Orthorhombic HfTiGe2 from first principles

The starting structure is that of TiSi (Pmm2), with Si replaced by Ge and half of the Ti replaced by Hf in one ordered arrangement.

Method
The geometry is from PBEsol (GPAW, 550 eV cutoff) under symmetry constraints.

Computing times, on virtual CPUs of a shared server
Method | k-points | One run
PBEsol (GPAW) | 5×13×13 | 1.8 min on 2 CPUs
One run is the wall time to compute the 4-atom cell from scratch, at fixed geometry with those k-points, plus any analysis of its bands, orbitals and charges, which differs between methods.

The density of states is a broadened average over interpolated bands, and can be 20% or more from the value at the Fermi level itself. The Fermi velocity is from interpolated bands, which at times puts it 10 to 20% too low.

Structure
The crystal is orthorhombic, Amm2 (No. 38), with a = 7.479 Å, b = 3.802 Å, c = 4.774 Å. Its sites are Ti 2b (1/2, 0, 0.078); Ge 4c (0.262, 0, 0.552); Hf 2a (0, 0, 0.022).

Properties
Formation energy (eV/atom): PBEsol gives −0.528
Volume per atom (Å³): PBEsol gives 16.97
Density of states at E_F (states/eV per atom): PBEsol gives 0.45
Highest phonon at Γ (cm⁻¹): PBEsol gives 274
Mean Fermi velocity (10⁵ m/s): PBEsol gives 4.1

It has no band gap in PBEsol, and the states at the Fermi level are mainly Ti d and Hf d. The machine-learned potential SevenNet-0 has no result, as it relaxes the parent to another structure.

Stability
At 0 K, PBEsol finds no imaginary vibration at the zone centre.